Hexagonal NbTiRuC from first principles

NbTiRuC was modelled from NbMoRuC (P-6m2; itself made from Nb2AlC by substitution) by replacing Mo by Ti.

The geometry is from r2SCAN (our DFT code, 500 eV cutoff) under symmetry constraints. Values from PBEsol (our DFT code) follow a separate relaxation.

Computing times, on virtual CPUs of a shared AMD EPYC server
Method | k-points | One run
r2SCAN (our DFT code) | 16×16×3 | 55 s on 1 CPU
PBEsol (our DFT code) | 16×16×3 | 43 s on 1 CPU
SCAN+rVV10 (VASP) | 16×16×3 | not given
r2SCAN+SOC (our DFT code) | 16×16×3 | 1.7 min on 1 CPU
HSE06 (our DFT code) | 13×13×3 | 34 s on 8 CPUs
HSEsol (our DFT code) | 13×13×3 | 31 s on 8 CPUs
One run is the wall time to compute the 8-atom cell from scratch, at fixed geometry with those k-points, plus any analysis of its bands, orbitals and charges, which differs between methods.

The formation energy's elemental references include diamond-cubic C. The resistivity is only the part that phonons cause in a perfect, ordered crystal, by the Boltzmann equation with harmonic phonons and no thermal expansion. In tests, half of 74 compounds measured 1.1 to 2 times r2SCAN's value, or 1.2 to 2.1 times PBEsol's, in part from their defects. A quarter measured more, carbides often several times as much, and a few about a third less than was computed. With a mean free path under about 3 nm a real metal's resistivity begins to saturate. That is left out, and may be why PBEsol puts titanium's and vanadium's about 25% high. The mean over directions is the inverse of the mean conductivity, and is near a polycrystal's value.

The crystal is hexagonal (P-6m2). Its primitive cell in fractional coordinates:
a, b, c = 3.024, 3.024, 13.313 Å; α, β, γ = 90°, 90°, 120°
C 0 0 0.742
C 0 0 0.258
Nb 0.3333 0.6667 0.8398
Nb 0.3333 0.6667 0.1602
Ti 0.6667 0.3333 0.3488
Ti 0.6667 0.3333 0.6512
Ru 0.3333 0.6667 0.5
Ru 0.6667 0.3333 0

Method | Formation energy (eV/atom) | Volume per atom (Å³) | Resistivity from phonons at 300 K (mean over directions), in μΩ cm | Bulk modulus (GPa)
r2SCAN | −0.565 | 13.18 | n/a | n/a
PBEsol | −0.508 | 12.90 | 53.7 | 239

It has no band gap in r2SCAN, and the states at the Fermi level are mainly Ru d, Nb d and Ti d. It has none in HSE06 or HSEsol either.

At 0 K, PBEsol finds no imaginary vibration in a supercell of 400 atoms.